Crystal record: SrPt4O8 (R-3m)

SrPt4O8 was derived from SrNi4O8 (R-3m) by replacing Ni by Pt.

We optimised the atoms and lattice with plane-wave r2SCAN in VASP, keeping the symmetry. For comparison we relaxed it with PBEsol (VASP) and the machine-learned potential CHGNet 0.3.0.

Computing times, on virtual CPUs of a shared Intel Xeon server
Method | k-points | One run
r2SCAN (VASP) | 7×7×7 | not given
r2SCAN (GPAW) | 7×7×7 | 9.7 min on 8 CPUs
PBEsol (VASP) | 7×7×7 | not given
SCAN+rVV10 (VASP) | 7×7×7 | not given
CHGNet 0.3.0 | n/a | under 1 s on 1 CPU
One run is the wall time to compute the 13-atom cell from scratch, at fixed geometry with those k-points, plus any analysis of its bands, orbitals and charges, which differs between methods.

A machine-learned potential finds that this structure, once disturbed, distorts and gains at least 53 meV per atom. The density of states is a broadened average over interpolated bands, and can be 20% or more from the value at the Fermi level itself. A review of the runs doubts the density of states, band gap and formation energy from PBEsol (VASP), r2SCAN (VASP) and SCAN+rVV10 (VASP), as a missing or small moment may come from starting with too little spin, or none.

Property | Method and value
Formation energy (eV/atom) | r2SCAN gives −0.848, PBEsol gives −0.811
Volume per atom (Å³) | r2SCAN gives 15.62, PBEsol gives 15.30, CHGNet 0.3.0 gives 15.58
Density of states within 0.4 eV of E_F (states/eV per atom) | r2SCAN gives 0.69, PBEsol gives 0.71

It has no band gap in r2SCAN, and the states at the Fermi level are mainly Pt d and O p. The hybrid HSE06 in the program VASP has no result, as it failed a test of convergence.

At 0 K, CHGNet 0.3.0 finds it unstable against strain.

The crystal is trigonal (R-3m). Its primitive cell in POSCAR format:
SrPt4O8
1.0
3.1998 1.8474 5.7247
-3.1998 1.8474 5.7247
0 -3.6948 5.7247
O Pt Sr
8 4 1
Direct
0.2221 0.2221 0.2221
0.7779 0.7779 0.7779
0.269 0.7921 0.269
0.731 0.2079 0.731
0.269 0.269 0.7921
0.731 0.731 0.2079
0.7921 0.269 0.269
0.2079 0.731 0.731
0.5 0.5 0.5
0 0 0.5
0.5 0 0
0 0.5 0
0 0 0